Relaxed structures: GaAlWO6

Films of GaAlWO6 with (100) faces were cut to different thicknesses. Each has the bulk's composition, and bare surfaces. The in-plane lattice was held at the bulk's, and all atoms relaxed.

The (100) surface of GaAlWO6 (P-421m), 4.6 Å film, relaxed in PBE (VASP):
18
Lattice="8.8536 0 0 0 4.5877 0 0 0 17.1146" pbc="T T F"
O 8.22 0.642 6.328
O 5.323 0.789 6.274
O 2.191 0.498 6.504
W 6.734 0.228 7.276
Ga 3.737 0.335 7.406
Al 0.785 0.182 7.537
O 5.18 3.698 8.095
O 8.166 3.652 8.177
O 6.779 1.445 8.563
O 2.075 3.738 8.552
O 0.688 1.358 8.938
O 3.674 1.404 9.019
Al 8.069 2.476 9.578
Ga 5.116 2.629 9.708
W 2.12 2.522 9.839
O 6.662 2.792 10.61
O 0.633 2.936 10.787
O 3.531 3.083 10.841

The (100) surface of GaAlWO6 (P-421m), 6.9 Å film, relaxed in PBE (VASP):
27
Lattice="8.8536 0 0 0 4.5877 0 0 0 19.4084" pbc="T T F"
O 5.384 0.486 6.34
O 2.308 0.568 6.363
O 8.23 0.574 6.491
Ga 3.727 4.576 7.309
Al 0.944 0.224 7.407
W 6.76 0.09 7.471
O 5.136 3.516 8.187
O 7.878 3.415 8.276
O 1.948 3.517 8.266
O 0.655 1.32 8.84
O 3.547 1.298 8.839
O 6.644 1.309 8.822
W 2.174 2.294 9.704
Ga 5.088 2.294 9.704
Al 8.127 2.294 9.704
O 0.655 3.268 10.569
O 3.547 3.29 10.569
O 6.644 3.279 10.586
O 1.948 1.071 11.142
O 7.878 1.173 11.132
O 5.136 1.072 11.222
W 6.76 4.498 11.937
Al 0.944 4.363 12.001
Ga 3.727 0.012 12.1
O 8.23 4.014 12.917
O 2.308 4.02 13.046
O 5.384 4.102 13.068

The (100) surface of GaAlWO6 (P-421m), 9.2 Å film, relaxed in PBE (VASP):
36
Lattice="8.8536 0 0 0 4.5877 0 0 0 21.7022" pbc="T T F"
O 2.196 0.506 6.402
O 5.369 0.711 6.361
O 8.206 0.677 6.427
Ga 3.695 0.129 7.334
W 6.761 0.223 7.416
Al 0.838 0.098 7.491
O 5.21 3.625 8.121
O 8.148 3.596 8.209
O 2.095 3.614 8.377
O 0.751 1.382 8.849
O 3.635 1.413 8.848
O 6.749 1.44 8.76
W 2.194 2.342 9.729
Al 8.162 2.395 9.703
Ga 5.177 2.469 9.684
O 6.728 3.263 10.524
O 0.744 3.251 10.644
O 3.614 3.275 10.648
O 5.24 0.981 11.054
O 8.11 0.957 11.058
O 2.125 0.969 11.178
W 6.659 0.048 11.973
Al 0.692 0.101 12
Ga 3.677 0.175 12.018
O 2.105 3.734 12.942
O 5.218 3.707 12.854
O 8.103 3.675 12.853
O 6.758 1.32 13.325
O 0.705 1.303 13.493
O 3.643 1.331 13.581
Al 8.015 2.392 14.212
W 2.093 2.517 14.286
Ga 5.158 2.422 14.368
O 6.658 2.8 15.3
O 0.648 2.97 15.275
O 3.485 3.005 15.341
